Monoclinic GaAl6NSb6 from first principles

This crystal was modelled from GaAl6NP6 (Cm; itself made from AlP by substitution) by replacing P by Sb.

We optimised the atoms and lattice with plane-wave r2SCAN in VASP, keeping the symmetry. We then ran mTASK (VASP) on the result. For comparison we relaxed it with PBEsol (VASP) and the machine-learned potential MACE-MPA-0.

Computing times, on virtual CPUs of a shared Intel Xeon server
Method | k-points | One run
r2SCAN (VASP) | 7×7×3 | 9.1 min on 8 CPUs
PBEsol (VASP) | 7×7×3 | 4.4 min on 2 CPUs
r2SCAN+D3(BJ) (VASP) | 7×7×3 | 16 min on 2 CPUs
mTASK (VASP) | 7×7×3 | 13 min on 2 CPUs
HSE06 (VASP) | 4×4×2 | 16 min on 16 CPUs
MACE-MPA-0 | n/a | under 1 s on 1 CPU
One run is the wall time to compute the 14-atom cell from scratch, at fixed geometry with those k-points, plus any analysis of its bands, orbitals and charges, which differs between methods.

A machine-learned potential finds that this structure, once disturbed, distorts and gains at least 26 meV per atom. Spin-orbit coupling is left out of the properties listed below, though the crystal holds Sb. mTASK is a more strongly nonlocal form of the meta-GGA TASK, made for the gaps of low-dimensional materials.

data_GaAl6NSb6
_symmetry_space_group_name_H-M 'Cm'
_symmetry_Int_Tables_number 8
_cell_length_a 17.872
_cell_length_b 4.217
_cell_length_c 10.231
_cell_angle_alpha 90
_cell_angle_beta 111.06
_cell_angle_gamma 90
loop_
_atom_site_label
_atom_site_fract_x
_atom_site_fract_y
_atom_site_fract_z
N1 0.9961 0 0.7502
Al1 0.9966 0 0.9358
Al2 0.4377 0 0.2716
Al3 0.8922 0 0.6092
Al4 0.2733 0 0.8453
Al5 0.1458 0 0.4388
Al6 0.5418 0 0.7326
Sb1 0.4278 0 0.006
Sb2 0.8679 0 0.3307
Sb3 0.2999 0 0.6075
Sb4 0.6984 0 0.8957
Sb5 0.1326 0 0.1716
Sb6 0.5723 0 0.4919
Ga1 0.7176 0 0.1632

Ga has 4 Sb at 2.62 to 2.63 Å.

Method | Band gap (eV) | Formation energy (eV/atom) | Volume per atom (Å³)
r2SCAN | 0.00 | −0.241 | 25.70
PBEsol | 0.00 | −0.132 | 25.35
MACE-MPA-0 | n/a | −0.171 | 26.42
mTASK | 0.19 | n/a | n/a

It has no band gap in r2SCAN.

At 0 K, MACE-MPA-0 finds it unstable, with imaginary vibration at the zone centre (down to 281i cm⁻¹).